Relaxed structures: InAlN2

In InAlN2, every In atom was replaced by Sc, Ga or Sb. Each began in the structure of InAlN2, and the atoms and the lattice relaxed within its symmetry.

InAlN2 (R-3m), relaxed in BLYP (SIESTA):
{"group": "R-3m", "cell": {"a": 3.16, "c": 15.744}, "sites": [["Al", "3a", 0, 0, 0], ["In", "3b", 0, 0, 0.5], ["N", "6c", 0, 0, 0.2622]]}

ScAlN2 (R-3m), relaxed in BLYP (SIESTA):
{"group": "R-3m", "cell": {"a": 3.094, "c": 14.993}, "sites": [["Al", "3a", 0, 0, 0], ["N", "6c", 0, 0, 0.2562], ["Sc", "3b", 0, 0, 0.5]]}

GaAlN2 (R-3m), relaxed in BLYP (SIESTA):
{"group": "R-3m", "cell": {"a": 3.0, "c": 14.707}, "sites": [["Al", "3a", 0, 0, 0], ["Ga", "3b", 0, 0, 0.5], ["N", "6c", 0, 0, 0.2543]]}

SbAlN2 (R-3m), unstable to distortion according to a learned potential, relaxed in PBEsol (VASP):
{"group": "R-3m", "cell": {"a": 3.126, "c": 16.42}, "sites": [["Al", "3a", 0, 0, 0], ["N", "6c", 0, 0, 0.2689], ["Sb", "3b", 0, 0, 0.5]]}

SbAlN2 (R-3m), unstable to distortion according to a learned potential, relaxed in LDA (Quantum ESPRESSO):
{"group": "R-3m", "cell": {"a": 3.105, "c": 16.351}, "sites": [["Al", "3a", 0, 0, 0], ["N", "6c", 0, 0, 0.2692], ["Sb", "3b", 0, 0, 0.5]]}

SbAlN2 (R-3m), unstable to distortion according to a learned potential, relaxed in BLYP (SIESTA):
{"group": "R-3m", "cell": {"a": 3.252, "c": 16.811}, "sites": [["Al", "3a", 0, 0, 0], ["N", "6c", 0, 0, 0.2697], ["Sb", "3b", 0, 0, 0.5]]}

ScAlN2 (R-3m), held on the lattice of InAlN2, relaxed in PBEsol (VASP):
{"group": "R-3m", "cell": {"a": 3.076, "c": 15.271}, "sites": [["Al", "3a", 0, 0, 0], ["N", "6c", 0, 0, 0.2562], ["Sc", "3b", 0, 0, 0.5]]}

ScAlN2 (R-3m), held on the lattice of InAlN2, relaxed in LDA (Quantum ESPRESSO):
{"group": "R-3m", "cell": {"a": 3.049, "c": 15.135}, "sites": [["Al", "3a", 0, 0, 0], ["N", "6c", 0, 0, 0.256], ["Sc", "3b", 0, 0, 0.5]]}

ScAlN2 (R-3m), held on the lattice of InAlN2, relaxed in BLYP (SIESTA):
{"group": "R-3m", "cell": {"a": 3.16, "c": 15.744}, "sites": [["Al", "3a", 0, 0, 0], ["N", "6c", 0, 0, 0.2558], ["Sc", "3b", 0, 0, 0.5]]}
